Relaxed structures: SnSe

The crystal structure of SnSe was changed from Pnma to rocksalt, Cmcm or NiAs type. The composition was held, and the atoms and the lattice relaxed within each structure's symmetry.

SnSe (Fm-3m), relaxed in rev-vdW-DF2 (VASP):
{"group": "Fm-3m", "cell": {"a": 6.026}, "sites": [["Se", "4b", 0, 0, 0.5], ["Sn", "4a", 0, 0, 0]]}

SnSe (Fm-3m), relaxed in LDA (SIESTA):
{"group": "Fm-3m", "cell": {"a": 5.953}, "sites": [["Se", "4b", 0, 0, 0.5], ["Sn", "4a", 0, 0, 0]]}

SnSe (Cmcm), unstable to distortion according to a learned potential, relaxed in LDA (SIESTA):
{"group": "Cmcm", "cell": {"a": 4.206, "b": 11.522, "c": 4.207}, "sites": [["Se", "4c", 0, 0.3592, 0.25], ["Sn", "4c", 0, 0.1209, 0.25]]}

SnSe (P63/mmc), unstable to distortion according to a learned potential, relaxed in rev-vdW-DF2 (VASP):
{"group": "P6_3/mmc", "cell": {"a": 4.119, "c": 7.534}, "sites": [["Se", "2c", "1/3", "2/3", 0.25], ["Sn", "2a", 0, 0, 0]]}

SnSe (P63/mmc), unstable to distortion according to a learned potential, relaxed in r2SCAN+rVV10 (VASP):
{"group": "P6_3/mmc", "cell": {"a": 4.083, "c": 7.53}, "sites": [["Se", "2c", "1/3", "2/3", 0.25], ["Sn", "2a", 0, 0, 0]]}

SnSe (P63/mmc), unstable to distortion according to a learned potential, relaxed in LDA (SIESTA):
{"group": "P6_3/mmc", "cell": {"a": 4.051, "c": 7.49}, "sites": [["Se", "2c", "1/3", "2/3", 0.25], ["Sn", "2a", 0, 0, 0]]}
